Monoclinic Tm2CoGe2 from first principles

The starting structure is Materials Project mp-1079667.

Method
VASP relaxed the atoms and the lattice in PBE, with PBE PAW potentials (Co, Ge_d, Tm_3), a 520 eV cutoff, Gaussian smearing of 0.1 eV and 7×7×3 k-points along the computed cell's own vectors. The spins are collinear and spin–orbit coupling is left out, so no moment has an orbital part. An atom's moment is the part within a sphere round it, so the atoms' moments needn't add up to the cell's.

Computing times, on virtual CPUs of a shared Intel Xeon server
Method | k-points | Work | Runs | Total CPU time
PBE (VASP) | 7×7×3 | 1 cell of 10 atoms, relaxed | 7 | 7.8 h
A total includes any relaxation, mostly from another method's geometry, and further runs for band edges, spin states, other properties or references, whose cells and meshes can differ.

The 4f electrons of Tm are frozen in the core, as in Tm³⁺, so no computed moment includes theirs. By Hund's rules the free ion has 7 μB, from spin and orbit together, and a crystal's field can lower that. The PBE formation energy is against the pure elements, each relaxed by the same method, and has no fitted corrections. In a test on known compounds, such values lay typically 0.05 eV per atom from measured enthalpies, and over 0.18 in one case of ten. It doesn't show whether the crystal is stable against other compounds.

Results
Net spin moment of the 10-atom cell, without the 4f electrons of Tm: PBE gives 0.00 μB
Formation energy: PBE gives −0.754 eV/atom
Volume: PBE gives 19.12 Å³ per atom

In PBE the state given has no atom with a moment of 0.1 μB or more, and no gap or one of under 0.1 eV. Its spins started with sizes of 2.5 μB on Co. The crystal was first relaxed from a start with parallel spins, and two other patterns of signs were then tried at that geometry. Both ended with much the same moments as the first. An order that wasn't tried may lie lower. The relaxation kept the symmetry of the atoms and their starting spins. Any distortions of under 0.02 Å were then averaged out.

Structure
The crystal is monoclinic (C2/m). Its 10-atom cell in extended XYZ format, in Å:
10
Lattice="5.1415 -2.0796 -0.004 5.1415 2.0796 -0.004 -4.629 0 8.943" pbc="T T T"
Co -0.211 0 5.859
Co 5.865 0 3.076
Ge 4.411 0 1.087
Ge 1.243 0 7.848
Ge 1.509 0 3.924
Ge 4.145 0 5.011
Tm 1.402 0 1.033
Tm 4.252 0 7.903
Tm -1.48 0 2.974
Tm 7.134 0 5.961

Spin moments in μB, without the 4f electrons of Tm, in the same order of atoms:
PBE: 0.00 0.00 0.00 0.00 0.00 0.00 0.00 0.00 0.00 0.00